Relaxed structures: In6Ga2Te3Se5

Biaxial strain was applied to In6Ga2Te3Se5 in the (001) plane. Positive strain is tensile. Indices refer to the conventional cell of the ordered crystal (Pm). The atoms and the rest of the lattice relaxed, so that the only stress is the imposed one.

In6Ga2Te3Se5 (Pm), relaxed in PBE+D3(BJ) (VASP):
{"group": "Pm", "cell": {"a": 7.076, "b": 4.073, "c": 16.838, "beta": 90.03}, "sites": [["Ga", "1a", 0.0058, 0, 0.5901], ["Ga", "1b", 0.8283, 0.5, 0.9153], ["In", "1a", 0.0046, 0, 0.4333], ["In", "1a", 0.3335, 0, 0.0835], ["In", "1a", 0.3388, 0, 0.9193], ["In", "1b", 0.4973, 0.5, 0.5862], ["In", "1b", 0.4987, 0.5, 0.4219], ["In", "1b", 0.83, 0.5, 0.0729], ["Se", "1a", 0.3213, 0, 0.6598], ["Se", "1a", 0.6724, 0, 0.1528], ["Se", "1a", 0.6786, 0, 0.8497], ["Se", "1b", 0.1575, 0.5, 0.154], ["Se", "1b", 0.8462, 0.5, 0.6533], ["Te", "1a", 0.3269, 0, 0.334], ["Te", "1b", 0.152, 0.5, 0.8333], ["Te", "1b", 0.8414, 0.5, 0.3405]]}

In6Ga2Te3Se5 (Pm), -2% biaxial strain in the (001) plane, relaxed in r2SCAN+D3(BJ) (VASP):
{"group": "Pm", "cell": {"a": 6.912, "b": 3.979, "c": 17.409, "beta": 90.07}, "sites": [["Ga", "1a", 0.0074, 0, 0.587], ["Ga", "1b", 0.83, 0.5, 0.9177], ["In", "1a", 0.0067, 0, 0.436], ["In", "1a", 0.3318, 0, 0.0811], ["In", "1a", 0.3347, 0, 0.9231], ["In", "1b", 0.4967, 0.5, 0.5829], ["In", "1b", 0.4973, 0.5, 0.4249], ["In", "1b", 0.8322, 0.5, 0.0693], ["Se", "1a", 0.3218, 0, 0.6559], ["Se", "1a", 0.6732, 0, 0.1474], ["Se", "1a", 0.6764, 0, 0.8553], ["Se", "1b", 0.1569, 0.5, 0.151], ["Se", "1b", 0.8472, 0.5, 0.6486], ["Te", "1a", 0.3274, 0, 0.3376], ["Te", "1b", 0.1524, 0.5, 0.8367], ["Te", "1b", 0.8412, 0.5, 0.3454]]}

In6Ga2Te3Se5 (Pm), -2% biaxial strain in the (001) plane, relaxed in PBE+D3(BJ) (VASP):
{"group": "Pm", "cell": {"a": 6.935, "b": 3.991, "c": 17.088, "beta": 90.07}, "sites": [["Ga", "1a", 0.0078, 0, 0.5891], ["Ga", "1b", 0.8284, 0.5, 0.9158], ["In", "1a", 0.0069, 0, 0.4347], ["In", "1a", 0.3328, 0, 0.0833], ["In", "1a", 0.3355, 0, 0.9218], ["In", "1b", 0.4972, 0.5, 0.5841], ["In", "1b", 0.4976, 0.5, 0.4226], ["In", "1b", 0.8307, 0.5, 0.0709], ["Se", "1a", 0.3233, 0, 0.6601], ["Se", "1a", 0.6737, 0, 0.1527], ["Se", "1a", 0.6757, 0, 0.8502], ["Se", "1b", 0.156, 0.5, 0.1551], ["Se", "1b", 0.8466, 0.5, 0.653], ["Te", "1a", 0.3267, 0, 0.3329], ["Te", "1b", 0.1523, 0.5, 0.833], ["Te", "1b", 0.8422, 0.5, 0.341]]}

In6Ga2Te3Se5 (Pm), -1% biaxial strain in the (001) plane, relaxed in r2SCAN+D3(BJ) (VASP):
{"group": "Pm", "cell": {"a": 6.982, "b": 4.02, "c": 17.292, "beta": 90.08}, "sites": [["Ga", "1a", 0.0092, 0, 0.5871], ["Ga", "1b", 0.8279, 0.5, 0.9176], ["In", "1a", 0.0071, 0, 0.4351], ["In", "1a", 0.3309, 0, 0.0815], ["In", "1a", 0.3345, 0, 0.9222], ["In", "1b", 0.4985, 0.5, 0.5839], ["In", "1b", 0.4986, 0.5, 0.4246], ["In", "1b", 0.8303, 0.5, 0.0703], ["Se", "1a", 0.3228, 0, 0.6558], ["Se", "1a", 0.6714, 0, 0.1476], ["Se", "1a", 0.6758, 0, 0.8552], ["Se", "1b", 0.1562, 0.5, 0.1506], ["Se", "1b", 0.8494, 0.5, 0.6483], ["Te", "1a", 0.3287, 0, 0.3379], ["Te", "1b", 0.1504, 0.5, 0.8371], ["Te", "1b", 0.8416, 0.5, 0.3452]]}

In6Ga2Te3Se5 (Pm), -1% biaxial strain in the (001) plane, relaxed in PBE+D3(BJ) (VASP):
{"group": "Pm", "cell": {"a": 7.006, "b": 4.032, "c": 16.966, "beta": 90.05}, "sites": [["Ga", "1a", 0.0064, 0, 0.5896], ["Ga", "1b", 0.8286, 0.5, 0.9155], ["In", "1a", 0.0054, 0, 0.434], ["In", "1a", 0.3335, 0, 0.0834], ["In", "1a", 0.3377, 0, 0.9206], ["In", "1b", 0.4969, 0.5, 0.5851], ["In", "1b", 0.4981, 0.5, 0.4223], ["In", "1b", 0.8304, 0.5, 0.0718], ["Se", "1a", 0.3219, 0, 0.66], ["Se", "1a", 0.6733, 0, 0.1528], ["Se", "1a", 0.6776, 0, 0.8499], ["Se", "1b", 0.157, 0.5, 0.1545], ["Se", "1b", 0.8461, 0.5, 0.6532], ["Te", "1a", 0.3265, 0, 0.3335], ["Te", "1b", 0.1525, 0.5, 0.8332], ["Te", "1b", 0.8416, 0.5, 0.3407]]}

In6Ga2Te3Se5 (Pm), +1% biaxial strain in the (001) plane, relaxed in r2SCAN+D3(BJ) (VASP):
{"group": "Pm", "cell": {"a": 7.123, "b": 4.101, "c": 17.045, "beta": 90.05}, "sites": [["Ga", "1a", 0.0063, 0, 0.5879], ["Ga", "1b", 0.8281, 0.5, 0.9174], ["In", "1a", 0.0043, 0, 0.4337], ["In", "1a", 0.3333, 0, 0.082], ["In", "1a", 0.3379, 0, 0.92], ["In", "1b", 0.4972, 0.5, 0.5856], ["In", "1b", 0.4987, 0.5, 0.4236], ["In", "1b", 0.8312, 0.5, 0.0724], ["Se", "1a", 0.32, 0, 0.6553], ["Se", "1a", 0.672, 0, 0.1479], ["Se", "1a", 0.6787, 0, 0.8551], ["Se", "1b", 0.159, 0.5, 0.1496], ["Se", "1b", 0.8478, 0.5, 0.6483], ["Te", "1a", 0.328, 0, 0.3388], ["Te", "1b", 0.1506, 0.5, 0.8377], ["Te", "1b", 0.8402, 0.5, 0.3448]]}

In6Ga2Te3Se5 (Pm), +1% biaxial strain in the (001) plane, relaxed in PBE+D3(BJ) (VASP):
{"group": "Pm", "cell": {"a": 7.147, "b": 4.114, "c": 16.684, "beta": 90.04}, "sites": [["Ga", "1a", 0.0047, 0, 0.5908], ["Ga", "1b", 0.8277, 0.5, 0.9148], ["In", "1a", 0.0039, 0, 0.4324], ["In", "1a", 0.3341, 0, 0.0841], ["In", "1a", 0.3401, 0, 0.9182], ["In", "1b", 0.497, 0.5, 0.5872], ["In", "1b", 0.4994, 0.5, 0.4213], ["In", "1b", 0.83, 0.5, 0.074], ["Se", "1a", 0.3205, 0, 0.6597], ["Se", "1a", 0.6723, 0, 0.1532], ["Se", "1a", 0.6794, 0, 0.8493], ["Se", "1b", 0.1584, 0.5, 0.1538], ["Se", "1b", 0.8459, 0.5, 0.6536], ["Te", "1a", 0.3271, 0, 0.3342], ["Te", "1b", 0.1518, 0.5, 0.8335], ["Te", "1b", 0.8412, 0.5, 0.3401]]}

In6Ga2Te3Se5 (Pm), +2% biaxial strain in the (001) plane, relaxed in r2SCAN+D3(BJ) (VASP):
{"group": "Pm", "cell": {"a": 7.194, "b": 4.141, "c": 16.908, "beta": 90.04}, "sites": [["Ga", "1a", 0.0057, 0, 0.5888], ["Ga", "1b", 0.8279, 0.5, 0.9171], ["In", "1a", 0.0038, 0, 0.4331], ["In", "1a", 0.3334, 0, 0.0822], ["In", "1a", 0.3391, 0, 0.9188], ["In", "1b", 0.4972, 0.5, 0.5864], ["In", "1b", 0.4992, 0.5, 0.423], ["In", "1b", 0.8307, 0.5, 0.0735], ["Se", "1a", 0.3197, 0, 0.6552], ["Se", "1a", 0.6713, 0, 0.148], ["Se", "1a", 0.6797, 0, 0.8548], ["Se", "1b", 0.1594, 0.5, 0.1491], ["Se", "1b", 0.8476, 0.5, 0.6485], ["Te", "1a", 0.328, 0, 0.3391], ["Te", "1b", 0.1503, 0.5, 0.8378], ["Te", "1b", 0.8402, 0.5, 0.3447]]}

In6Ga2Te3Se5 (Pm), +2% biaxial strain in the (001) plane, relaxed in PBE+D3(BJ) (VASP):
{"group": "Pm", "cell": {"a": 7.218, "b": 4.154, "c": 16.547, "beta": 90.0}, "sites": [["Ga", "1a", 0.0044, 0, 0.4087], ["Ga", "1b", 0.8273, 0.5, 0.0855], ["In", "1a", 0.0033, 0, 0.5685], ["In", "1a", 0.3341, 0, 0.9154], ["In", "1a", 0.3411, 0, 0.0829], ["In", "1b", 0.4974, 0.5, 0.4118], ["In", "1b", 0.4997, 0.5, 0.5794], ["In", "1b", 0.8295, 0.5, 0.9249], ["Se", "1a", 0.3201, 0, 0.3404], ["Se", "1a", 0.6716, 0, 0.8466], ["Se", "1a", 0.6802, 0, 0.1509], ["Se", "1b", 0.1585, 0.5, 0.8466], ["Se", "1b", 0.8461, 0.5, 0.3463], ["Te", "1a", 0.3276, 0, 0.6657], ["Te", "1b", 0.1516, 0.5, 0.1663], ["Te", "1b", 0.8409, 0.5, 0.6603]]}

In6Ga2Te3Se5 (Pm), +2% biaxial strain in the (001) plane, other dimensions held, relaxed in r2SCAN+D3(BJ) (VASP):
{"group": "Pm", "cell": {"a": 7.194, "b": 4.141, "c": 17.171, "beta": 90.06}, "sites": [["Ga", "1a", 0.0056, 0, 0.5868], ["Ga", "1b", 0.8285, 0.5, 0.9184], ["In", "1a", 0.0038, 0, 0.4333], ["In", "1a", 0.3337, 0, 0.0817], ["In", "1a", 0.3376, 0, 0.9204], ["In", "1b", 0.4968, 0.5, 0.5852], ["In", "1b", 0.4988, 0.5, 0.4239], ["In", "1b", 0.8323, 0.5, 0.0727], ["Se", "1a", 0.3188, 0, 0.6531], ["Se", "1a", 0.6721, 0, 0.1461], ["Se", "1a", 0.679, 0, 0.8576], ["Se", "1b", 0.1602, 0.5, 0.1481], ["Se", "1b", 0.848, 0.5, 0.6461], ["Te", "1a", 0.3282, 0, 0.3407], ["Te", "1b", 0.1503, 0.5, 0.8396], ["Te", "1b", 0.8396, 0.5, 0.3463]]}

In6Ga2Te3Se5 (Pm), +2% biaxial strain in the (001) plane, other dimensions held, relaxed in PBE+D3(BJ) (VASP):
{"group": "Pm", "cell": {"a": 7.218, "b": 4.154, "c": 16.838, "beta": 90.02}, "sites": [["Ga", "1a", 0.0052, 0, 0.5896], ["Ga", "1b", 0.828, 0.5, 0.9161], ["In", "1a", 0.0039, 0, 0.4321], ["In", "1a", "1/3", 0, 0.0836], ["In", "1a", 0.3389, 0, 0.9183], ["In", "1b", 0.4976, 0.5, 0.587], ["In", "1b", 0.4997, 0.5, 0.4218], ["In", "1b", 0.8305, 0.5, 0.0744], ["Se", "1a", 0.32, 0, 0.6575], ["Se", "1a", 0.6713, 0, 0.151], ["Se", "1a", 0.6792, 0, 0.8523], ["Se", "1b", 0.1589, 0.5, 0.1522], ["Se", "1b", 0.8472, 0.5, 0.6512], ["Te", "1a", 0.328, 0, 0.3362], ["Te", "1b", 0.1508, 0.5, 0.8352], ["Te", "1b", 0.8408, 0.5, 0.3417]]}
